Crystal record: Mg2CaZn4O7 (R3m)

Mg2CaZn4O7 was modelled from Mg2CdZn4O7 (R3m; itself made from ZnO by substitution) by replacing Cd by Ca.

How was it computed?
r2SCAN: meta-GGA DFT (our DFT code), gave the structure
HSE06: hybrid DFT (our DFT code), at the r2SCAN geometry
PBEsol: plane-wave DFT (our DFT code), relaxed for itself

Computing times, on virtual CPUs of a shared AMD EPYC server
Method | k-points | One run
r2SCAN (our DFT code) | 10×10×10 | 5 min on 1 CPU
r2SCAN (VASP) | 10×10×10 | not given
PBEsol (our DFT code) | 10×10×10 | 3 min on 1 CPU
HSE06 (our DFT code) | 6×6×6 | 87 s on 6 CPUs
One run is the wall time to compute the 14-atom cell from scratch, at fixed geometry with those k-points, plus any analysis of its bands, orbitals and charges, which differs between methods.

Where are the atoms?
The crystal is trigonal (R3m). Its primitive cell in POSCAR format:
Mg2CaZn4O7
1.0
-1.6388 2.8385 0
1.6388 2.8385 0
-1.6388 -0.9462 -18.8726
O Mg Zn Ca
7 2 4 1
Direct
0.3181 0.3639 0.0458
0.6056 0.7888 0.1831
0.8932 0.2137 0.3205
0.1804 0.6393 0.4589
0.4676 0.0648 0.5972
0.7543 0.4913 0.737
0.0303 0.9394 0.9091
0.1456 0.7088 0.5633
0.4327 0.1345 0.7018
0.9958 0.0084 0.0125
0.2833 0.4334 0.1501
0.5708 0.8583 0.2875
0.8584 0.2831 0.4247
0.7138 0.5723 0.8585

What does the calculation predict?
Property | r2SCAN | HSE06 | PBEsol
Band gap (eV) | 1.57 | 2.77 | 1.06
Formation energy (eV/atom) | −2.114 | n/a | −1.947
Volume per atom (Å³) | 12.54 | n/a | 12.51
Harmonic-mean electron mass (m_e) | 0.301 | n/a | 0.249
Harmonic-mean hole mass (m_e) | 0.92 | n/a | 0.77

In r2SCAN the gap is direct; the valence edge is mainly O p and Zn d; the conduction edge is mainly Zn s and O s.

What is known of its stability?
At 0 K, the machine-learned potential MACE-MPA-0 finds no imaginary vibration in a supercell of 56 atoms.